Triclinic Al3GaBi4S8 from first principles

Al3GaBi4S8 was built from AlBiS2 (C2/c) by replacing 25% of the Al by Ga in an ordered pattern.

The geometry is from PBEsol (VASP, 450 eV cutoff) under symmetry constraints. Values from the machine-learned potential MACE-MPA-0 follow a separate relaxation.

Computing times, on virtual CPUs of a shared Intel Xeon server
Method | k-points | One run
PBEsol (VASP) | 6×5×4 | 4 min on 6 CPUs
r2SCAN (VASP) | 6×5×4 | 5.3 min on 8 CPUs
MACE-MPA-0 | n/a | under 1 s on 1 CPU
One run is the wall time to compute the 16-atom cell from scratch, at fixed geometry with those k-points, plus any analysis of its bands, orbitals and charges, which differs between methods.

The relaxed crystal lies within 0.1 Å of the higher symmetry C2/m. In a test of crystals so near a higher symmetry, about one in twenty had stopped over 1 meV per atom short of its minimum. In a related crystal, the density of states within 0.4 eV of E_F still moved on a denser k-mesh. The formation energy's elemental references include the S8 molecule. The density of states is a broadened average over interpolated bands, and can be 20% or more from the value at the Fermi level itself.

data_Al3GaBi4S8
_symmetry_space_group_name_H-M 'P-1'
_symmetry_Int_Tables_number 2
_cell_length_a 7.021
_cell_length_b 7.026
_cell_length_c 8.402
_cell_angle_alpha 77.98
_cell_angle_beta 89.91
_cell_angle_gamma 60.06
loop_
_atom_site_label
_atom_site_fract_x
_atom_site_fract_y
_atom_site_fract_z
Ga1 0 0 0.5
Al1 0.5 0.5 0.5
Al2 0 0.5 0.5
Al3 0.5 0 0.5
S1 0.1929 0.1154 0.6605
S2 0.3092 0.382 0.3399
S3 0.1975 0.6043 0.661
S4 0.691 0.1156 0.6605
Bi1 0.764 0.0006 0
Bi2 0.2693 0.46 0.0002

At 0 K, MACE-MPA-0 finds no imaginary vibration at the zone centre.

Method | Formation energy (eV/atom) | Volume per atom (Å³) | Bulk modulus (GPa) | Density of states within 0.4 eV of E_F (states/eV per atom)
PBEsol | −0.722 | 21.79 | n/a | 0.12
MACE-MPA-0 | −0.677 | 22.66 | 77 | n/a

It has no band gap in PBEsol, and the states at the Fermi level are mainly Bi p.